Relaxed structures: RuCoNiSi6

A uniaxial stress strained RuCoNiSi6 along [11-20]. Positive strain is tensile. The atoms and the rest of the lattice relaxed, so that the only stress is the imposed one.

RuCoNiSi6 (P3m1), -1% uniaxial strain along [11-20], relaxed in PBE (VASP):
{"group": "Cm", "cell": {"a": 6.718, "b": 3.821, "c": 9.625, "beta": 90.4}, "sites": [["Co", "2a", 0.1667, 0.5, 0.6759], ["Ni", "2a", 0.0003, 0, 0.9918], ["Ru", "2a", 0.3331, 0, 0.3309], ["Si", "2a", 0.0014, 0, 0.2383], ["Si", "2a", 0.1648, 0.5, 0.4375], ["Si", "2a", 0.1678, 0.5, 0.9128], ["Si", "2a", 0.3329, 0, 0.0756], ["Si", "2a", 0.3339, 0, 0.5924], ["Si", "2a", 0.4992, 0.5, 0.7449]]}

RuCoNiSi6 (P3m1), +1% uniaxial strain along [11-20], relaxed in PBE (VASP):
{"group": "Cm", "cell": {"a": 6.653, "b": 3.898, "c": 9.585, "beta": 90.39}, "sites": [["Co", "2a", 0.3333, 0, 0.6758], ["Ni", "2a", 0.0004, 0, 0.9918], ["Ru", "2a", 0.1664, 0.5, 0.3308], ["Si", "2a", 0.0014, 0, 0.2399], ["Si", "2a", 0.1664, 0.5, 0.0751], ["Si", "2a", 0.167, 0.5, 0.5928], ["Si", "2a", 0.3315, 0, 0.4362], ["Si", "2a", 0.3345, 0, 0.9137], ["Si", "2a", 0.4992, 0.5, 0.7438]]}

RuCoNiSi6 (P3m1), +2% uniaxial strain along [11-20], relaxed in PBE (VASP):
{"group": "Cm", "cell": {"a": 6.623, "b": 3.937, "c": 9.569, "beta": 90.76}, "sites": [["Co", "2a", 0.3331, 0, 0.6757], ["Ni", "2a", 0.0008, 0, 0.9919], ["Ru", "2a", 0.1662, 0.5, 0.3309], ["Si", "2a", 0.0027, 0, 0.2406], ["Si", "2a", 0.1663, 0.5, 0.0749], ["Si", "2a", 0.167, 0.5, 0.5929], ["Si", "2a", 0.3298, 0, 0.4356], ["Si", "2a", 0.3355, 0, 0.914], ["Si", "2a", 0.4985, 0.5, 0.7435]]}

RuCoNiSi6 (P3m1), +2% uniaxial strain along [11-20], other dimensions held, relaxed in PBE (VASP):
{"group": "Cm", "cell": {"a": 6.685, "b": 3.937, "c": 9.602, "beta": 90.0}, "sites": [["Co", "2a", 0.3326, 0, 0.6757], ["Ni", "2a", 0.0009, 0, 0.9919], ["Ru", "2a", 0.1666, 0.5, 0.3308], ["Si", "2a", 0.0028, 0, 0.2412], ["Si", "2a", 0.1662, 0.5, 0.0749], ["Si", "2a", 0.167, 0.5, 0.5928], ["Si", "2a", 0.3305, 0, 0.4354], ["Si", "2a", 0.3357, 0, 0.9141], ["Si", "2a", 0.4977, 0.5, 0.7432]]}
